Relaxed structures: V3Rh2Pt

In V3Rh2Pt, every Rh atom was replaced by Co or Pd. Each began in the structure of V3Rh2Pt, and the atoms and the lattice relaxed within its symmetry.

V3Rh2Pt (P4/mmm), relaxed in PBEsol (our DFT code):
{"group": "P4/mmm", "cell": {"a": 2.687, "c": 11.123}, "sites": [["Pt", "1d", 0.5, 0.5, 0.5], ["Rh", "2h", 0.5, 0.5, 0.1633], ["V", "1a", 0, 0, 0], ["V", "2g", 0, 0, 0.3267]]}

V3Rh2Pt (P4/mmm), relaxed in AM05 (VASP):
{"group": "P4/mmm", "cell": {"a": 2.683, "c": 11.112}, "sites": [["Pt", "1d", 0.5, 0.5, 0.5], ["Rh", "2h", 0.5, 0.5, 0.1633], ["V", "1a", 0, 0, 0], ["V", "2g", 0, 0, 0.3269]]}

V3Rh2Pt (P4/mmm), relaxed in rSCAN (VASP):
{"group": "P4/mmm", "cell": {"a": 2.703, "c": 11.185}, "sites": [["Pt", "1d", 0.5, 0.5, 0.5], ["Rh", "2h", 0.5, 0.5, 0.1629], ["V", "1a", 0, 0, 0], ["V", "2g", 0, 0, 0.3266]]}

V3Rh2Pt (P4/mmm), relaxed in MS-PBEl (VASP):
{"group": "P4/mmm", "cell": {"a": 2.701, "c": 11.17}, "sites": [["Pt", "1d", 0.5, 0.5, 0.5], ["Rh", "2h", 0.5, 0.5, 0.163], ["V", "1a", 0, 0, 0], ["V", "2g", 0, 0, 0.3274]]}

V3Rh2Pt (P4/mmm), relaxed in HSE06 (our DFT code):
{"group": "P4/mmm", "cell": {"a": 2.686, "c": 11.146}, "sites": [["Pt", "1d", 0.5, 0.5, 0.5], ["Rh", "2h", 0.5, 0.5, 0.1632], ["V", "1a", 0, 0, 0], ["V", "2g", 0, 0, 0.326]]}

V3Co2Pt (P4/mmm), relaxed in PBEsol (our DFT code):
{"group": "P4/mmm", "cell": {"a": 2.61, "c": 10.697}, "sites": [["Co", "2h", 0.5, 0.5, 0.158], ["Pt", "1d", 0.5, 0.5, 0.5], ["V", "1a", 0, 0, 0], ["V", "2g", 0, 0, 0.3148]]}

V3Co2Pt (P4/mmm), relaxed in AM05 (VASP):
{"group": "P4/mmm", "cell": {"a": 2.607, "c": 10.672}, "sites": [["Co", "2h", 0.5, 0.5, 0.1578], ["Pt", "1d", 0.5, 0.5, 0.5], ["V", "1a", 0, 0, 0], ["V", "2g", 0, 0, 0.3149]]}

V3Co2Pt (P4/mmm), relaxed in rSCAN (VASP):
{"group": "P4/mmm", "cell": {"a": 2.623, "c": 10.74}, "sites": [["Co", "2h", 0.5, 0.5, 0.1571], ["Pt", "1d", 0.5, 0.5, 0.5], ["V", "1a", 0, 0, 0], ["V", "2g", 0, 0, 0.3146]]}

V3Co2Pt (P4/mmm), relaxed in MS-PBEl (VASP):
{"group": "P4/mmm", "cell": {"a": 2.619, "c": 10.76}, "sites": [["Co", "2h", 0.5, 0.5, 0.1574], ["Pt", "1d", 0.5, 0.5, 0.5], ["V", "1a", 0, 0, 0], ["V", "2g", 0, 0, 0.3162]]}

V3Co2Pt (P4/mmm), relaxed in HSE06 (our DFT code):
{"group": "P4/mmm", "cell": {"a": 2.6, "c": 10.775}, "sites": [["Co", "2h", 0.5, 0.5, 0.158], ["Pt", "1d", 0.5, 0.5, 0.5], ["V", "1a", 0, 0, 0], ["V", "2g", 0, 0, 0.3146]]}

V3Pd2Pt (P4/mmm), relaxed in PBEsol (our DFT code):
{"group": "P4/mmm", "cell": {"a": 2.658, "c": 11.609}, "sites": [["Pd", "2h", 0.5, 0.5, 0.1666], ["Pt", "1d", 0.5, 0.5, 0.5], ["V", "1a", 0, 0, 0], ["V", "2g", 0, 0, 0.3335]]}

V3Pd2Pt (P4/mmm), relaxed in AM05 (VASP):
{"group": "P4/mmm", "cell": {"a": 2.653, "c": 11.6}, "sites": [["Pd", "2h", 0.5, 0.5, 0.1667], ["Pt", "1d", 0.5, 0.5, 0.5], ["V", "1a", 0, 0, 0], ["V", "2g", 0, 0, 0.3336]]}

V3Pd2Pt (P4/mmm), relaxed in rSCAN (VASP):
{"group": "P4/mmm", "cell": {"a": 2.674, "c": 11.699}, "sites": [["Pd", "2h", 0.5, 0.5, 0.1667], ["Pt", "1d", 0.5, 0.5, 0.5], ["V", "1a", 0, 0, 0], ["V", "2g", 0, 0, 0.3339]]}

V3Pd2Pt (P4/mmm), relaxed in MS-PBEl (VASP):
{"group": "P4/mmm", "cell": {"a": 2.665, "c": 11.689}, "sites": [["Pd", "2h", 0.5, 0.5, 0.1668], ["Pt", "1d", 0.5, 0.5, 0.5], ["V", "1a", 0, 0, 0], ["V", "2g", 0, 0, 0.334]]}

V3Pd2Pt (P4/mmm), relaxed in HSE06 (our DFT code):
{"group": "P4/mmm", "cell": {"a": 2.654, "c": 11.728}, "sites": [["Pd", "2h", 0.5, 0.5, 0.1665], ["Pt", "1d", 0.5, 0.5, 0.5], ["V", "1a", 0, 0, 0], ["V", "2g", 0, 0, 0.3343]]}

V3Co2Pt (P4/mmm), held on the lattice of V3Rh2Pt, relaxed in r2SCAN (our DFT code):
{"group": "P4/mmm", "cell": {"a": 2.704, "c": 11.165}, "sites": [["Co", "2h", 0.5, 0.5, 0.158], ["Pt", "1d", 0.5, 0.5, 0.5], ["V", "1a", 0, 0, 0], ["V", "2g", 0, 0, 0.3154]]}

V3Co2Pt (P4/mmm), held on the lattice of V3Rh2Pt, relaxed in PBEsol (our DFT code):
{"group": "P4/mmm", "cell": {"a": 2.687, "c": 11.123}, "sites": [["Co", "2h", 0.5, 0.5, 0.1592], ["Pt", "1d", 0.5, 0.5, 0.5], ["V", "1a", 0, 0, 0], ["V", "2g", 0, 0, 0.3157]]}

V3Co2Pt (P4/mmm), held on the lattice of V3Rh2Pt, relaxed in AM05 (VASP):
{"group": "P4/mmm", "cell": {"a": 2.683, "c": 11.112}, "sites": [["Co", "2h", 0.5, 0.5, 0.1591], ["Pt", "1d", 0.5, 0.5, 0.5], ["V", "1a", 0, 0, 0], ["V", "2g", 0, 0, 0.3159]]}

V3Co2Pt (P4/mmm), held on the lattice of V3Rh2Pt, relaxed in rSCAN (VASP):
{"group": "P4/mmm", "cell": {"a": 2.703, "c": 11.185}, "sites": [["Co", "2h", 0.5, 0.5, 0.1581], ["Pt", "1d", 0.5, 0.5, 0.5], ["V", "1a", 0, 0, 0], ["V", "2g", 0, 0, 0.3153]]}

V3Co2Pt (P4/mmm), held on the lattice of V3Rh2Pt, relaxed in MS-PBEl (VASP):
{"group": "P4/mmm", "cell": {"a": 2.702, "c": 11.169}, "sites": [["Co", "2h", 0.5, 0.5, 0.1578], ["Pt", "1d", 0.5, 0.5, 0.5], ["V", "1a", 0, 0, 0], ["V", "2g", 0, 0, 0.3172]]}

V3Co2Pt (P4/mmm), held on the lattice of V3Rh2Pt, relaxed in HSE06 (our DFT code):
{"group": "P4/mmm", "cell": {"a": 2.686, "c": 11.143}, "sites": [["Co", "2h", 0.5, 0.5, 0.1588], ["Pt", "1d", 0.5, 0.5, 0.5], ["V", "1a", 0, 0, 0], ["V", "2g", 0, 0, 0.3151]]}
